Relaxed structures: TiCuAl2

In TiCuAl2, every Ti atom was replaced by Co or W. Each began in the structure of TiCuAl2, and the atoms and the lattice relaxed within its symmetry.

TiCuAl2 (P4/mmm), relaxed in r2SCAN (VASP):
{"group": "P4/mmm", "cell": {"a": 3.926, "c": 3.751}, "sites": [["Al", "2f", 0, 0.5, 0], ["Cu", "1b", 0, 0, 0.5], ["Ti", "1d", 0.5, 0.5, 0.5]]}

TiCuAl2 (P4/mmm), relaxed in LDA (GPAW):
{"group": "P4/mmm", "cell": {"a": 3.879, "c": 3.688}, "sites": [["Al", "2f", 0, 0.5, 0], ["Cu", "1b", 0, 0, 0.5], ["Ti", "1d", 0.5, 0.5, 0.5]]}

TiCuAl2 (P4/mmm), relaxed in LAK (VASP):
{"group": "P4/mmm", "cell": {"a": 3.952, "c": 3.792}, "sites": [["Al", "2f", 0, 0.5, 0], ["Cu", "1b", 0, 0, 0.5], ["Ti", "1d", 0.5, 0.5, 0.5]]}

TiCuAl2 (P4/mmm), relaxed in OFR2 (VASP):
{"group": "P4/mmm", "cell": {"a": 3.909, "c": 3.74}, "sites": [["Al", "2f", 0, 0.5, 0], ["Cu", "1b", 0, 0, 0.5], ["Ti", "1d", 0.5, 0.5, 0.5]]}

CoCuAl2 (P4/mmm), spin-polarized, relaxed in r2SCAN (VASP):
{"group": "P4/mmm", "cell": {"a": 4.07, "c": 2.926}, "sites": [["Al", "2f", 0, 0.5, 0], ["Co", "1d", 0.5, 0.5, 0.5], ["Cu", "1b", 0, 0, 0.5]]}

CoCuAl2 (P4/mmm), spin-polarized, relaxed in PBEsol (VASP):
{"group": "P4/mmm", "cell": {"a": 4.081, "c": 2.889}, "sites": [["Al", "2f", 0, 0.5, 0], ["Co", "1d", 0.5, 0.5, 0.5], ["Cu", "1b", 0, 0, 0.5]]}

CoCuAl2 (P4/mmm), spin-polarized, relaxed in LDA (GPAW):
{"group": "P4/mmm", "cell": {"a": 4.044, "c": 2.858}, "sites": [["Al", "2f", 0, 0.5, 0], ["Co", "1d", 0.5, 0.5, 0.5], ["Cu", "1b", 0, 0, 0.5]]}

CoCuAl2 (P4/mmm), spin-polarized, relaxed in LAK (VASP):
{"group": "P4/mmm", "cell": {"a": 4.14, "c": 2.951}, "sites": [["Al", "2f", 0, 0.5, 0], ["Co", "1d", 0.5, 0.5, 0.5], ["Cu", "1b", 0, 0, 0.5]]}

CoCuAl2 (P4/mmm), spin-polarized, relaxed in OFR2 (VASP):
{"group": "P4/mmm", "cell": {"a": 4.063, "c": 2.906}, "sites": [["Al", "2f", 0, 0.5, 0], ["Co", "1d", 0.5, 0.5, 0.5], ["Cu", "1b", 0, 0, 0.5]]}

WCuAl2 (P4/mmm), relaxed in r2SCAN (VASP):
{"group": "P4/mmm", "cell": {"a": 3.925, "c": 3.617}, "sites": [["Al", "2f", 0, 0.5, 0], ["Cu", "1b", 0, 0, 0.5], ["W", "1d", 0.5, 0.5, 0.5]]}

WCuAl2 (P4/mmm), relaxed in PBEsol (VASP):
{"group": "P4/mmm", "cell": {"a": 3.946, "c": 3.568}, "sites": [["Al", "2f", 0, 0.5, 0], ["Cu", "1b", 0, 0, 0.5], ["W", "1d", 0.5, 0.5, 0.5]]}

WCuAl2 (P4/mmm), relaxed in LDA (GPAW):
{"group": "P4/mmm", "cell": {"a": 3.911, "c": 3.539}, "sites": [["Al", "2f", 0, 0.5, 0], ["Cu", "1b", 0, 0, 0.5], ["W", "1d", 0.5, 0.5, 0.5]]}

WCuAl2 (P4/mmm), relaxed in LAK (VASP):
{"group": "P4/mmm", "cell": {"a": 3.942, "c": 3.66}, "sites": [["Al", "2f", 0, 0.5, 0], ["Cu", "1b", 0, 0, 0.5], ["W", "1d", 0.5, 0.5, 0.5]]}

WCuAl2 (P4/mmm), relaxed in OFR2 (VASP):
{"group": "P4/mmm", "cell": {"a": 3.928, "c": 3.585}, "sites": [["Al", "2f", 0, 0.5, 0], ["Cu", "1b", 0, 0, 0.5], ["W", "1d", 0.5, 0.5, 0.5]]}

CoCuAl2 (P4/mmm), held on the lattice of TiCuAl2, spin-polarized, relaxed in r2SCAN (VASP):
{"group": "P4/mmm", "cell": {"a": 3.926, "c": 3.75}, "sites": [["Al", "2f", 0, 0.5, 0], ["Co", "1d", 0.5, 0.5, 0.5], ["Cu", "1b", 0, 0, 0.5]]}

CoCuAl2 (P4/mmm), held on the lattice of TiCuAl2, spin-polarized, relaxed in PBEsol (VASP):
{"group": "P4/mmm", "cell": {"a": 3.918, "c": 3.728}, "sites": [["Al", "2f", 0, 0.5, 0], ["Co", "1d", 0.5, 0.5, 0.5], ["Cu", "1b", 0, 0, 0.5]]}

CoCuAl2 (P4/mmm), held on the lattice of TiCuAl2, spin-polarized, relaxed in LDA (GPAW):
{"group": "P4/mmm", "cell": {"a": 3.879, "c": 3.688}, "sites": [["Al", "2f", 0, 0.5, 0], ["Co", "1d", 0.5, 0.5, 0.5], ["Cu", "1b", 0, 0, 0.5]]}

CoCuAl2 (P4/mmm), held on the lattice of TiCuAl2, spin-polarized, relaxed in LAK (VASP):
{"group": "P4/mmm", "cell": {"a": 3.952, "c": 3.792}, "sites": [["Al", "2f", 0, 0.5, 0], ["Co", "1d", 0.5, 0.5, 0.5], ["Cu", "1b", 0, 0, 0.5]]}
